Relaxed structures: FeCoSi4

The Fe and Co atoms of FeCoSi4 were arranged in different patterns on the sites that they share. All patterns used one cell of 24 atoms with 8 of these sites, and the atoms and the lattice relaxed.

FeCoSi4 (P4/mmm), relaxed in PBE:
{"group": "P4/mmm", "cell": {"a": 3.806, "c": 5.358}, "sites": [["Co", "1c", 0.5, 0.5, 0], ["Fe", "1b", 0, 0, 0.5], ["Si", "4i", 0, 0.5, 0.2505]]}
